Relaxed structures: La7RuPdTe2

The amount of Cl in La7RuPdTe2 was varied, by putting it in place of one Te atom (7-fold site) in cells of 33 and 22 atoms. In each cell the atoms and the lattice relaxed.

La7RuPdTe2 (Cm), relaxed in r2SCAN:
{"group": "Cm", "cell": {"a": 19.264, "b": 4.137, "c": 10.13, "beta": 120.24}, "sites": [["La", "2a", 0.1356, 0, 0.555], ["La", "2a", 0.1441, 0.5, 0.8942], ["La", "2a", 0.1863, 0.5, 0.2938], ["La", "2a", 0.3212, 0, 0.937], ["La", "2a", 0.3469, 0, 0.6178], ["La", "2a", 0.3751, 0.5, 0.2936], ["La", "2a", 0.4999, 0.5, 0.0029], ["Pd", "2a", 0.2383, 0, 0.1492], ["Ru", "2a", 0.2526, 0.5, 0.7344], ["Te", "2a", 0.0051, 0.5, 0.268], ["Te", "2a", 0.4948, 0.5, 0.6675]]}

Cl substituting for Te (7-fold site) in La7RuPdTe2 (Cm), 16.7% Cl, relaxed in LDA:
33
Lattice="5.2094 0 -8.2376 4.2769 5.9717 8.3409 4.2769 -5.9717 8.3409" pbc="T T T"
La 7.651 0.031 -2.387
La 4.035 -0.024 -2.309
Ru 6.003 -1.981 -1.556
Ru 6.09 1.991 -1.567
La 9.465 -1.981 0.079
La 9.446 1.991 0.101
La 3.155 -1.986 0.562
La 3.167 1.991 0.564
La 6.153 -3.981 0.76
La 6.211 0.036 0.757
La 6.211 3.945 0.757
Cl 7.78 1.991 2.636
Pd 2.802 0.001 2.67
Te 7.699 -1.973 2.801
La 10.182 -3.981 3.371
La 10.112 0.049 3.374
La 10.112 3.932 3.374
La 4.849 1.991 3.73
La 4.686 -1.981 3.819
La 8.312 -1.967 6.031
La 11.928 -2.021 5.954
La 8.334 1.991 6.017
La 11.892 1.991 5.987
Te 5.706 -3.981 6.172
Te 5.71 0.023 6.172
Te 5.71 3.958 6.172
Ru 10.28 -0.009 6.784
La 13.742 -0.01 8.42
La 7.432 -0.004 8.903
Pd 7.079 -1.992 11.01
Pd 7.045 1.991 10.98
Te 11.976 -0.018 11.142
La 8.963 -0.01 12.16

Cl substituting for Te (7-fold site) in La7RuPdTe2 (Cm), 16.7% Cl, relaxed in r2SCAN:
33
Lattice="5.4359 0 -8.511 4.3906 6.1704 8.5721 4.3906 -6.1704 8.5721" pbc="T T T"
La 7.932 0.029 -2.485
La 4.203 -0.033 -2.389
Ru 6.107 -2.05 -1.945
Ru 6.323 2.057 -1.795
La 0.03 -0.007 -0.011
La 6.399 -4.114 0.737
La 3.244 -2.067 0.688
La 6.42 0.039 0.675
La 3.268 2.057 0.686
La 6.42 4.075 0.675
Cl 8.077 2.057 2.626
Te 7.959 -2.004 2.821
Pd 2.903 0.008 2.832
La 10.524 -4.114 3.424
La 10.496 0.029 3.427
La 10.496 4.085 3.427
La 4.861 -2.056 3.943
La 4.963 2.057 3.863
La 12.323 -2.086 6.087
La 12.277 2.057 6.145
La 8.593 -2.024 6.183
La 8.594 2.057 6.217
Te 5.886 -4.114 6.383
Te 5.891 0.016 6.371
Te 5.891 4.098 6.371
Ru 10.498 -0.007 6.628
La 4.388 2.057 8.543
La 4.42 -2.05 8.561
La 7.634 0.01 9.26
Pd 7.293 -2.065 11.404
Te 12.35 -0.052 11.393
Pd 7.256 2.057 11.402
La 9.251 0 12.515

Cl substituting for Te (7-fold site) in La7RuPdTe2 (Cm), 25% Cl, relaxed in LDA:
22
Lattice="0.0031 7.9229 0.0009 4.2575 1.9834 8.3381 9.4529 1.9845 0.0982" pbc="T T T"
La 9.412 5.953 0.098
La 3.155 1.997 0.55
La 3.162 5.93 0.553
La 6.167 3.988 0.771
La 6.178 7.912 0.754
Pd 2.801 3.991 2.646
Pd 2.747 7.893 2.649
Cl 7.754 5.949 2.652
Te 7.658 1.982 2.811
La 10.075 4.007 3.345
La 10.082 7.884 3.37
La 4.822 5.949 3.732
La 4.645 1.978 3.82
La 11.873 9.886 5.936
La 8.303 5.922 6.012
La 11.863 5.968 5.958
La 8.282 9.92 6.028
Te 5.675 3.979 6.169
Te 5.693 7.908 6.166
Ru 10.299 7.93 6.762
Ru 10.266 3.974 6.891
La 13.682 3.962 8.423
